Relaxed structures: GeBi2Sb2S7

One point defect at a time was put into GeBi2Sb2S7: Ge-on-S antisite (site 7 of 7); H interstitial. The perfect cell has 36 atoms. Its lattice was held, and the atoms relaxed.

A neutral Ge-on-S antisite (site 7 of 7) in GeBi2Sb2S7 (P3m1), 36-atom cell, relaxed in rVV10:
{"group": "P31m", "cell": {"a": 6.942, "c": 21.705}, "sites": [["Bi", "3c", 0, 0.3298, 0.6626], ["Bi", "3c", 0, 0.6641, 0.0862], ["Ge", "1a", 0, 0, 0.5079], ["Ge", "1a", 0, 0, 0.7453], ["Ge", "2b", "1/3", "2/3", 0.495], ["S", "1a", 0, 0, 0.2746], ["S", "1a", 0, 0, 0.9934], ["S", "2b", "1/3", "2/3", 0.2762], ["S", "2b", "1/3", "2/3", 0.7282], ["S", "2b", "1/3", "2/3", 0.998], ["S", "3c", 0, 0.3357, 0.1552], ["S", "3c", 0, 0.3415, 0.4245], ["S", "3c", 0, 0.6766, 0.8464], ["S", "3c", 0, 0.6809, 0.5653], ["Sb", "3c", 0, 0.3297, 0.9129], ["Sb", "3c", 0, 0.6675, 0.3414]]}

A neutral H interstitial in GeBi2Sb2S7 (P3m1), 36-atom cell, spin-polarized, relaxed in rVV10:
{"group": "P31m", "cell": {"a": 6.942, "c": 21.705}, "sites": [["Bi", "1a", 0, 0, 0.6542], ["Bi", "2b", "1/3", "2/3", 0.6554], ["Bi", "3c", 0, 0.3342, 0.0899], ["Ge", "3c", 0, 0.6663, 0.4948], ["H", "1a", 0, 0, 0.7989], ["S", "1a", 0, 0, 0.1594], ["S", "1a", 0, 0, 0.4247], ["S", "2b", "1/3", "2/3", 0.1602], ["S", "2b", "1/3", "2/3", 0.4249], ["S", "3c", 0, 0.3336, 0.566], ["S", "3c", 0, 0.3865, 0.8536], ["S", "3c", 0, 0.6669, 0.2745], ["S", "3c", 0, 0.667, 0.7236], ["S", "3c", 0, 0.6691, 0.005], ["Sb", "1a", 0, 0, 0.8787], ["Sb", "2b", "1/3", "2/3", 0.926], ["Sb", "3c", 0, 0.3331, 0.3392]]}
